Computed properties of V4Ru6ZnIn (I4/mmm)

V4Ru6ZnIn was modelled from V2Ru3Zn (P4/mmm) by replacing 50% of the Zn by In in an ordered pattern.

r2SCAN: meta-GGA DFT (our DFT code), gave the structure
HSE06: hybrid DFT (our DFT code), relaxed for itself
PBEsol: plane-wave DFT (our DFT code), relaxed for itself
PET-MAD-S 1.6: machine-learned potential, relaxed for itself

Computing times, on virtual CPUs of a shared Intel Xeon server
Method | k-points | One run
r2SCAN (our DFT code) | 8×8×8 | 2.9 min on 2 CPUs
r2SCAN (VASP) | 8×8×8 | not given
PBEsol (our DFT code) | 8×8×8 | 2.8 min on 1 CPU
r2SCAN+rVV10 (our DFT code) | 8×8×8 | 2.1 min on 2 CPUs
HSE06 (our DFT code) | 8×8×8 | 1.9 min on 16 CPUs
PET-MAD-S 1.6 | n/a | under 1 s on 1 CPU
One run is the wall time to compute the 12-atom cell from scratch, at fixed geometry with those k-points, plus any analysis of its bands, orbitals and charges, which differs between methods.

HSE06 tends to make a metal's bands too wide and its moments too large, so a GGA is often nearer to measurement. The density of states is a broadened average over interpolated bands, and can be 20% or more from the value at the Fermi level itself.

The crystal is tetragonal (I4/mmm). Its primitive cell in fractional coordinates:
a, b, c = 4.247, 4.247, 9.732 Å; α, β, γ = 102.6°, 102.6°, 90°
V 0.0823 0.0823 0.1646
V 0.5841 0.5841 0.1682
V 0.4177 0.4177 0.8354
V 0.9159 0.9159 0.8318
In 0.25 0.25 0.5
Zn 0.75 0.75 0.5
Ru 0 0.5 0
Ru 0.5 0 0
Ru 0.1554 0.6554 0.3108
Ru 0.6554 0.1554 0.3108
Ru 0.3446 0.8446 0.6892
Ru 0.8446 0.3446 0.6892

Property | r2SCAN | HSE06 | PBEsol | PET-MAD-S 1.6
Formation energy (eV/atom) | −0.335 | −0.451 | −0.254 | −0.320
Volume per atom (Å³) | 13.91 | 13.79 | 13.69 | 14.08
Bulk modulus (GPa) | n/a | n/a | 237 | 196
Density of states within 0.4 eV of E_F (states/eV per atom) | 0.80 | 0.57 | 0.82 | n/a
Shear modulus (GPa) | n/a | n/a | 105 | 86
Debye temperature from elasticity (K) | n/a | n/a | 451 | 411

It has no band gap in r2SCAN, and the states at the Fermi level are mainly V d and Ru d. It has none in HSE06 either.

At 0 K, PBEsol finds no imaginary vibration at the zone centre.